Relaxed structures: MgCd3S2Se2

Hydrostatic pressure was applied to MgCd3S2Se2. The atoms and the lattice relaxed at each pressure.

MgCd3S2Se2 (R3m), relaxed in vdW-DF3-opt1 (Quantum ESPRESSO):
{"group": "R3m", "cell": {"a": 4.192, "c": 41.195}, "sites": [["Cd", "3a", 0, 0, 0.0009], ["Cd", "3a", 0, 0, 0.2464], ["Cd", "3a", 0, 0, 0.4985], ["Mg", "3a", 0, 0, 0.7541], ["S", "3a", 0, 0, 0.1849], ["S", "3a", 0, 0, 0.4366], ["Se", "3a", 0, 0, 0.6917], ["Se", "3a", 0, 0, 0.937]]}

MgCd3S2Se2 (R3m), relaxed in LDA (CP2K):
{"group": "R3m", "cell": {"a": 4.163, "c": 40.763}, "sites": [["Cd", "3a", 0, 0, 0.5011], ["Cd", "3a", 0, 0, 0.7533], ["Cd", "3a", 0, 0, 0.9992], ["Mg", "3a", 0, 0, 0.2463], ["S", "3a", 0, 0, 0.563], ["S", "3a", 0, 0, 0.8149], ["Se", "3a", 0, 0, 0.0632], ["Se", "3a", 0, 0, 0.3091]]}

MgCd3S2Se2 (R3m), at 1.5 GPa, relaxed in r2SCAN (our DFT code):
{"group": "R3m", "cell": {"a": 4.169, "c": 41.037}, "sites": [["Cd", "3a", 0, 0, 0.0009], ["Cd", "3a", 0, 0, 0.2463], ["Cd", "3a", 0, 0, 0.4984], ["Mg", "3a", 0, 0, 0.754], ["S", "3a", 0, 0, 0.1849], ["S", "3a", 0, 0, 0.4366], ["Se", "3a", 0, 0, 0.6918], ["Se", "3a", 0, 0, 0.9371]]}

MgCd3S2Se2 (R3m), at 1.5 GPa, relaxed in PBEsol (our DFT code):
{"group": "R3m", "cell": {"a": 4.144, "c": 40.656}, "sites": [["Cd", "3a", 0, 0, 0.0008], ["Cd", "3a", 0, 0, 0.2463], ["Cd", "3a", 0, 0, 0.4986], ["Mg", "3a", 0, 0, 0.7542], ["S", "3a", 0, 0, 0.1848], ["S", "3a", 0, 0, 0.4368], ["Se", "3a", 0, 0, 0.6915], ["Se", "3a", 0, 0, 0.9369]]}

MgCd3S2Se2 (R3m), at 1.5 GPa, relaxed in vdW-DF3-opt1 (Quantum ESPRESSO):
{"group": "R3m", "cell": {"a": 4.155, "c": 40.849}, "sites": [["Cd", "3a", 0, 0, 0.5017], ["Cd", "3a", 0, 0, 0.7537], ["Cd", "3a", 0, 0, 0.999], ["Mg", "3a", 0, 0, 0.2458], ["S", "3a", 0, 0, 0.5636], ["S", "3a", 0, 0, 0.8152], ["Se", "3a", 0, 0, 0.0629], ["Se", "3a", 0, 0, 0.3081]]}

MgCd3S2Se2 (R3m), at 1.5 GPa, relaxed in LDA (CP2K):
{"group": "R3m", "cell": {"a": 4.13, "c": 40.427}, "sites": [["Cd", "3a", 0, 0, 0.0008], ["Cd", "3a", 0, 0, 0.2467], ["Cd", "3a", 0, 0, 0.4988], ["Mg", "3a", 0, 0, 0.7539], ["S", "3a", 0, 0, 0.185], ["S", "3a", 0, 0, 0.4369], ["Se", "3a", 0, 0, 0.6911], ["Se", "3a", 0, 0, 0.9369]]}

MgCd3S2Se2 (R3m), at 3 GPa, relaxed in r2SCAN (our DFT code):
{"group": "R3m", "cell": {"a": 4.136, "c": 40.738}, "sites": [["Cd", "3a", 0, 0, 0.5017], ["Cd", "3a", 0, 0, 0.7538], ["Cd", "3a", 0, 0, 0.999], ["Mg", "3a", 0, 0, 0.2459], ["S", "3a", 0, 0, 0.5635], ["S", "3a", 0, 0, 0.8152], ["Se", "3a", 0, 0, 0.0629], ["Se", "3a", 0, 0, 0.308]]}

MgCd3S2Se2 (R3m), at 3 GPa, relaxed in PBEsol (our DFT code):
{"group": "R3m", "cell": {"a": 4.112, "c": 40.344}, "sites": [["Cd", "3a", 0, 0, 0.5015], ["Cd", "3a", 0, 0, 0.7538], ["Cd", "3a", 0, 0, 0.9991], ["Mg", "3a", 0, 0, 0.2457], ["S", "3a", 0, 0, 0.5634], ["S", "3a", 0, 0, 0.8153], ["Se", "3a", 0, 0, 0.063], ["Se", "3a", 0, 0, 0.3083]]}

MgCd3S2Se2 (R3m), at 3 GPa, relaxed in vdW-DF3-opt1 (Quantum ESPRESSO):
{"group": "R3m", "cell": {"a": 4.123, "c": 40.542}, "sites": [["Cd", "3a", 0, 0, 0.5018], ["Cd", "3a", 0, 0, 0.7538], ["Cd", "3a", 0, 0, 0.999], ["Mg", "3a", 0, 0, 0.2456], ["S", "3a", 0, 0, 0.5637], ["S", "3a", 0, 0, 0.8153], ["Se", "3a", 0, 0, 0.0629], ["Se", "3a", 0, 0, 0.3078]]}

MgCd3S2Se2 (R3m), at 3 GPa, relaxed in LDA (CP2K):
{"group": "R3m", "cell": {"a": 4.099, "c": 40.131}, "sites": [["Cd", "3a", 0, 0, 0.5013], ["Cd", "3a", 0, 0, 0.7534], ["Cd", "3a", 0, 0, 0.9991], ["Mg", "3a", 0, 0, 0.246], ["S", "3a", 0, 0, 0.5633], ["S", "3a", 0, 0, 0.8151], ["Se", "3a", 0, 0, 0.063], ["Se", "3a", 0, 0, 0.3087]]}

MgCd3S2Se2 (R3m), at 4.5 GPa, relaxed in r2SCAN (our DFT code):
{"group": "R3m", "cell": {"a": 4.105, "c": 40.47}, "sites": [["Cd", "3a", 0, 0, 0.5018], ["Cd", "3a", 0, 0, 0.7539], ["Cd", "3a", 0, 0, 0.999], ["Mg", "3a", 0, 0, 0.2458], ["S", "3a", 0, 0, 0.5636], ["S", "3a", 0, 0, 0.8153], ["Se", "3a", 0, 0, 0.0628], ["Se", "3a", 0, 0, 0.3078]]}

MgCd3S2Se2 (R3m), at 4.5 GPa, relaxed in PBEsol (our DFT code):
{"group": "R3m", "cell": {"a": 4.082, "c": 40.063}, "sites": [["Cd", "3a", 0, 0, 0.0009], ["Cd", "3a", 0, 0, 0.2461], ["Cd", "3a", 0, 0, 0.4984], ["Mg", "3a", 0, 0, 0.7545], ["S", "3a", 0, 0, 0.1846], ["S", "3a", 0, 0, 0.4365], ["Se", "3a", 0, 0, 0.692], ["Se", "3a", 0, 0, 0.9371]]}

MgCd3S2Se2 (R3m), at 4.5 GPa, relaxed in vdW-DF3-opt1 (Quantum ESPRESSO):
{"group": "R3m", "cell": {"a": 4.093, "c": 40.266}, "sites": [["Cd", "3a", 0, 0, 0.5019], ["Cd", "3a", 0, 0, 0.7539], ["Cd", "3a", 0, 0, 0.9989], ["Mg", "3a", 0, 0, 0.2455], ["S", "3a", 0, 0, 0.5639], ["S", "3a", 0, 0, 0.8154], ["Se", "3a", 0, 0, 0.0628], ["Se", "3a", 0, 0, 0.3076]]}

MgCd3S2Se2 (R3m), at 4.5 GPa, relaxed in LDA (CP2K):
{"group": "R3m", "cell": {"a": 4.072, "c": 39.834}, "sites": [["Cd", "3a", 0, 0, 0.5014], ["Cd", "3a", 0, 0, 0.7535], ["Cd", "3a", 0, 0, 0.999], ["Mg", "3a", 0, 0, 0.2458], ["S", "3a", 0, 0, 0.5635], ["S", "3a", 0, 0, 0.8153], ["Se", "3a", 0, 0, 0.063], ["Se", "3a", 0, 0, 0.3085]]}

MgCd3S2Se2 (R3m), at 6 GPa, relaxed in r2SCAN (our DFT code):
{"group": "R3m", "cell": {"a": 4.078, "c": 40.228}, "sites": [["Cd", "3a", 0, 0, 0.001], ["Cd", "3a", 0, 0, 0.246], ["Cd", "3a", 0, 0, 0.4981], ["Mg", "3a", 0, 0, 0.7543], ["S", "3a", 0, 0, 0.1846], ["S", "3a", 0, 0, 0.4362], ["Se", "3a", 0, 0, 0.6924], ["Se", "3a", 0, 0, 0.9373]]}

MgCd3S2Se2 (R3m), at 6 GPa, relaxed in PBEsol (our DFT code):
{"group": "R3m", "cell": {"a": 4.056, "c": 39.804}, "sites": [["Cd", "3a", 0, 0, 0.001], ["Cd", "3a", 0, 0, 0.246], ["Cd", "3a", 0, 0, 0.4983], ["Mg", "3a", 0, 0, 0.7546], ["S", "3a", 0, 0, 0.1845], ["S", "3a", 0, 0, 0.4363], ["Se", "3a", 0, 0, 0.6922], ["Se", "3a", 0, 0, 0.9371]]}

MgCd3S2Se2 (R3m), at 6 GPa, relaxed in vdW-DF3-opt1 (Quantum ESPRESSO):
{"group": "R3m", "cell": {"a": 4.065, "c": 40.015}, "sites": [["Cd", "3a", 0, 0, 0.5021], ["Cd", "3a", 0, 0, 0.754], ["Cd", "3a", 0, 0, 0.9989], ["Mg", "3a", 0, 0, 0.2453], ["S", "3a", 0, 0, 0.5641], ["S", "3a", 0, 0, 0.8155], ["Se", "3a", 0, 0, 0.0627], ["Se", "3a", 0, 0, 0.3074]]}

MgCd3S2Se2 (R3m), at 6 GPa, relaxed in LDA (CP2K):
{"group": "R3m", "cell": {"a": 4.048, "c": 39.564}, "sites": [["Cd", "3a", 0, 0, 0.5015], ["Cd", "3a", 0, 0, 0.7536], ["Cd", "3a", 0, 0, 0.999], ["Mg", "3a", 0, 0, 0.2456], ["S", "3a", 0, 0, 0.5637], ["S", "3a", 0, 0, 0.8154], ["Se", "3a", 0, 0, 0.063], ["Se", "3a", 0, 0, 0.3083]]}
